Relaxed structures: IrCo2Al3

One point defect at a time was put into IrCo2Al3: Ir-on-Al antisite (next to 6 Al and 8 Co); Al-on-Co antisite. The perfect cell has 24 atoms. Its lattice was held, and the atoms relaxed.

IrCo2Al3 (P4/mmm), spin-polarized, relaxed in PBEsol:
{"group": "P4/mmm", "cell": {"a": 2.896, "c": 8.593}, "sites": [["Al", "1d", 0.5, 0.5, 0.5], ["Al", "2h", 0.5, 0.5, 0.1798], ["Co", "2g", 0, 0, 0.3394], ["Ir", "1a", 0, 0, 0]]}

A neutral Ir-on-Al antisite (next to 6 Al and 8 Co) in IrCo2Al3 (P4/mmm), 24-atom cell, spin-polarized, relaxed in PBEsol:
{"group": "I4/mmm", "cell": {"a": 5.792, "c": 17.185}, "sites": [["Al", "2a", 0, 0, 0], ["Al", "4c", 0, 0.5, 0], ["Al", "4e", 0, 0, 0.1614], ["Al", "4e", 0, 0, 0.3428], ["Al", "8g", 0, 0.5, 0.1605], ["Co", "16m", 0.2455, 0.2455, 0.0807], ["Ir", "2b", 0, 0, 0.5], ["Ir", "8f", 0.25, 0.25, 0.25]]}

A neutral Ir-on-Al antisite (next to 6 Al and 8 Co) in IrCo2Al3 (P4/mmm), 24-atom cell, spin-polarized, relaxed in r2SCAN (doubtful):
{"group": "I4/mmm", "cell": {"a": 5.813, "c": 17.163}, "sites": [["Al", "2a", 0, 0, 0], ["Al", "4c", 0, 0.5, 0], ["Al", "4e", 0, 0, 0.1603], ["Al", "4e", 0, 0, 0.3397], ["Al", "8g", 0, 0.5, 0.161], ["Co", "16m", 0.2492, 0.2492, 0.0809], ["Ir", "2b", 0, 0, 0.5], ["Ir", "8f", 0.25, 0.25, 0.25]]}

A neutral Al-on-Co antisite in IrCo2Al3 (P4/mmm), 24-atom cell, spin-polarized, relaxed in PBEsol:
{"group": "I4mm", "cell": {"a": 5.792, "c": 17.185}, "sites": [["Al", "2a", 0, 0, 0.1726], ["Al", "8c", 0.2393, 0.2393, 0.7528], ["Al", "8c", 0.2418, 0.2418, 0.5878], ["Al", "8c", 0.2499, 0.2499, 0.9095], ["Co", "2a", 0, 0, 0.3264], ["Co", "2a", 0, 0, 0.6691], ["Co", "2a", 0, 0, 0.8334], ["Co", "4b", 0, 0.5, 0.169], ["Co", "4b", 0, 0.5, 0.3307], ["Ir", "2a", 0, 0, 0.0028], ["Ir", "2a", 0, 0, 0.4969], ["Ir", "4b", 0, 0.5, 0.4994]]}

A neutral Al-on-Co antisite in IrCo2Al3 (P4/mmm), 24-atom cell, spin-polarized, relaxed in r2SCAN (doubtful):
{"group": "I4mm", "cell": {"a": 5.813, "c": 17.163}, "sites": [["Al", "2a", 0, 0, 0.1725], ["Al", "8c", 0.2379, 0.2379, 0.7532], ["Al", "8c", 0.2406, 0.2406, 0.5873], ["Al", "8c", 0.2498, 0.2498, 0.4095], ["Co", "2a", 0, 0, 0.3255], ["Co", "2a", 0, 0, 0.6688], ["Co", "2a", 0, 0, 0.835], ["Co", "4b", 0, 0.5, 0.1689], ["Co", "4b", 0, 0.5, 0.331], ["Ir", "2a", 0, 0, 0.0039], ["Ir", "2a", 0, 0, 0.4962], ["Ir", "4b", 0, 0.5, 0.4991]]}
